Relaxed structures: MnSiN2

In MnSiN2, one Si atom in 8 was replaced by Ga, In or Sb. All runs used one cell of 32 atoms, in which the atoms and the lattice relaxed.

MnSiN2 (Pna21), spin-polarized, relaxed in r2SCAN:
{"group": "Pna2_1", "cell": {"a": 5.235, "b": 6.445, "c": 5.074}, "sites": [["Mn", "4a", 0.0769, 0.1253, 0.0036], ["N", "4a", 0.0514, 0.5925, 0.3476], ["N", "4a", 0.1114, 0.1578, 0.4165], ["Si", "4a", 0.0691, 0.625, 0.0063]]}

Ga substituting for Si in MnSiN2 (Pna21), 1 in 8, spin-polarized, relaxed in r2SCAN:
32
Lattice="-5.2898 0.0077 -5.0509 5.2813 -0.0094 -5.0422 0.0061 -6.4742 -5.0476" pbc="T T T"
N 0.284 -5.841 -13.208
Mn -0.424 -4.037 -12.604
N -3.067 -5.467 -10.596
N 2.062 -5.467 -10.495
N -0.536 -4.24 -10.489
Si -2.235 -4.047 -10.08
Si 2.979 -4.02 -10.08
Mn 0.392 -2.41 -10.052
Si 0.375 -5.673 -10.04
N 0.275 -5.879 -8.303
N -2.38 -3.836 -8.344
N 2.892 -3.836 -8.339
N 0.58 -2.203 -7.957
N -2.05 -1.027 -7.97
Mn -3.039 -5.671 -7.558
Mn 2.261 -5.675 -7.585
Mn -0.426 -4.035 -7.582
Si -3.03 -2.428 -7.554
Si 2.27 -2.429 -7.537
Si -0.369 -0.799 -7.481
N 2.394 -2.65 -5.812
N -2.987 -2.624 -5.823
N 4.934 -0.74 -5.838
N -0.28 -0.62 -5.747
N -0.658 -4.125 -5.547
Mn 0.43 -2.445 -5.064
Mn -2.255 -0.816 -5.06
Ga 0.38 -5.655 -5.024
Mn 3.057 -0.823 -5.026
N 0.588 -2.226 -2.996
N -2.069 -1.026 -2.985
Si -0.384 -0.841 -2.508

Ga substituting for Si in MnSiN2 (Pna21), 1 in 8, spin-polarized, relaxed in PBEsol:
32
Lattice="-5.2272 0.0092 -5.0427 5.2156 -0.0129 -5.0306 0.0077 -6.3733 -5.0389" pbc="T T T"
N 0.321 -5.73 -13.162
Mn -0.425 -3.99 -12.563
N -3.009 -5.406 -10.615
N 2.064 -5.408 -10.511
N -0.504 -4.15 -10.509
Si -2.195 -3.981 -10.067
Si 2.959 -3.956 -10.064
Si 0.385 -5.589 -10.026
Mn 0.385 -2.362 -10.01
N 0.305 -5.767 -8.277
N -2.325 -3.802 -8.319
N 2.887 -3.8 -8.313
N 0.542 -2.198 -7.973
N -2.053 -0.986 -7.991
Mn 2.248 -5.58 -7.558
Mn -0.415 -3.987 -7.555
Mn -2.987 -5.574 -7.522
Si -3.009 -2.393 -7.544
Si 2.226 -2.395 -7.524
Si -0.382 -0.79 -7.469
N -2.974 -2.555 -5.801
N 2.332 -2.586 -5.789
N 4.836 -0.755 -5.809
N -0.316 -0.636 -5.723
N -0.617 -4.035 -5.569
Ga 0.391 -5.572 -5.008
Mn 0.422 -2.396 -5.026
Mn -2.244 -0.806 -5.024
Mn 3.007 -0.821 -4.993
N 0.548 -2.223 -3.006
N -2.072 -0.979 -3.006
Si -0.395 -0.824 -2.503

In substituting for Si in MnSiN2 (Pna21), 1 in 8, spin-polarized, relaxed in r2SCAN:
32
Lattice="-5.3453 0.021 -5.0992 5.327 -0.011 -5.0805 0.0101 -6.4824 -5.0836" pbc="T T T"
N 0.291 -5.814 -13.156
Mn -0.45 -4 -12.646
N -2.944 -5.473 -10.803
N 2.079 -5.473 -10.534
N -0.51 -4.223 -10.516
Si -2.224 -4.039 -10.18
Si 2.965 -3.981 -10.176
Si 0.379 -5.682 -10.088
Mn 0.396 -2.391 -10.096
N -2.438 -3.846 -8.439
N 2.916 -3.822 -8.423
N 0.283 -5.894 -8.344
N 0.591 -2.183 -7.999
N -2.057 -1.036 -8.024
Mn 2.331 -5.688 -7.715
Mn -0.459 -4.01 -7.703
Mn -3.05 -5.684 -7.564
Si -3.081 -2.427 -7.631
Si 2.288 -2.423 -7.598
Si -0.377 -0.8 -7.488
N 2.422 -2.674 -5.874
N -3.082 -2.61 -5.893
N 4.891 -0.863 -5.929
N -0.286 -0.628 -5.752
N -0.754 -4 -5.69
In 0.402 -5.638 -5.07
Mn 0.458 -2.444 -5.107
Mn 3.061 -0.853 -5.055
Mn -2.266 -0.829 -5.105
N 0.598 -2.236 -3.046
N -2.096 -1.024 -3.033
Si -0.405 -0.871 -2.556

In substituting for Si in MnSiN2 (Pna21), 1 in 8, spin-polarized, relaxed in PBEsol:
32
Lattice="-5.2776 0.0375 -5.0985 5.2476 -0.0287 -5.0674 0.0251 -6.3685 -5.0774" pbc="T T T"
N 0.341 -5.701 -13.095
Mn -0.472 -3.966 -12.63
N -2.88 -5.391 -10.837
N 2.085 -5.406 -10.571
N -0.467 -4.117 -10.553
Si -2.174 -3.954 -10.18
Si 2.948 -3.913 -10.169
Si 0.394 -5.587 -10.089
Mn 0.399 -2.31 -10.051
N -2.379 -3.799 -8.426
N 2.907 -3.782 -8.408
N 0.332 -5.77 -8.33
N -2.061 -0.986 -8.057
N 0.546 -2.186 -8.009
Mn 2.335 -5.591 -7.699
Mn -0.457 -3.97 -7.688
Si -3.056 -2.383 -7.63
Si 2.238 -2.392 -7.588
Mn -2.97 -5.576 -7.545
Si -0.398 -0.801 -7.47
N 2.364 -2.61 -5.855
N -3.05 -2.521 -5.88
N 4.778 -0.885 -5.902
N -0.693 -3.89 -5.722
N -0.342 -0.649 -5.724
Mn 0.474 -2.382 -5.051
Mn -2.287 -0.796 -5.059
In 0.419 -5.541 -5.033
Mn 2.999 -0.846 -5.021
N -2.093 -0.966 -3.056
N 0.553 -2.241 -3.036
Si -0.41 -0.849 -2.553

Sb substituting for Si in MnSiN2 (Pna21), 1 in 8, spin-polarized, relaxed in r2SCAN:
32
Lattice="-5.3074 0.0324 -5.1925 5.2471 -0.0395 -5.1305 0.013 -6.5259 -5.1658" pbc="T T T"
N 0.367 -5.897 -13.325
Mn -0.484 -4.048 -12.814
N -3.138 -5.497 -10.852
N 2.049 -5.506 -10.704
N -0.593 -4.316 -10.709
Si 0.355 -5.733 -10.266
Si -2.28 -4.067 -10.314
Si 2.905 -4.012 -10.31
Mn 0.332 -2.49 -10.242
N 2.887 -3.856 -8.557
N -2.417 -3.844 -8.578
N 0.277 -5.954 -8.515
N -2.044 -1.032 -8.159
N 0.571 -2.215 -8.143
Mn -0.436 -4.072 -7.851
Mn 2.27 -5.726 -7.783
Si -3.045 -2.433 -7.751
Mn -2.933 -5.7 -7.662
Si 2.254 -2.466 -7.715
Si -0.381 -0.841 -7.595
N 2.384 -2.717 -5.976
N -3.051 -2.621 -6.003
N 4.889 -0.917 -6.025
N -0.318 -0.631 -5.862
N -0.706 -3.942 -5.791
Mn 0.461 -2.4 -5.158
Mn -2.289 -0.834 -5.167
Sb 0.223 -5.683 -5.083
Mn 2.976 -0.899 -5.118
N 0.605 -2.26 -3.09
N -2.062 -1.029 -3.078
Si -0.379 -0.889 -2.631

Sb substituting for Si in MnSiN2 (Pna21), 1 in 8, spin-polarized, relaxed in PBEsol:
32
Lattice="-5.2266 0.0532 -5.1893 5.1719 -0.0631 -5.1321 0.0436 -6.393 -5.167" pbc="T T T"
N 0.456 -5.769 -13.257
Mn -0.5 -4.024 -12.803
N -3.02 -5.4 -10.908
N 2.095 -5.435 -10.749
N -0.507 -4.184 -10.739
Si 0.405 -5.623 -10.279
Si -2.193 -3.968 -10.325
Si 2.912 -3.931 -10.324
Mn 0.364 -2.385 -10.212
N -2.344 -3.787 -8.576
N 2.888 -3.808 -8.562
N 0.352 -5.817 -8.519
N 0.522 -2.227 -8.163
N -2.041 -0.967 -8.202
Mn 2.286 -5.598 -7.756
Mn -0.436 -4.055 -7.816
Si -3.012 -2.377 -7.765
Si 2.206 -2.432 -7.721
Mn -2.841 -5.565 -7.637
Si -0.393 -0.84 -7.586
N 2.339 -2.648 -5.975
N -3.009 -2.524 -6.004
N 4.774 -0.942 -6.027
N -0.627 -3.804 -5.816
N -0.36 -0.652 -5.84
Sb 0.267 -5.561 -5.067
Mn 0.508 -2.316 -5.115
Mn 2.931 -0.9 -5.098
Mn -2.287 -0.811 -5.135
N 0.551 -2.27 -3.097
N -2.069 -0.959 -3.112
Si -0.389 -0.866 -2.639
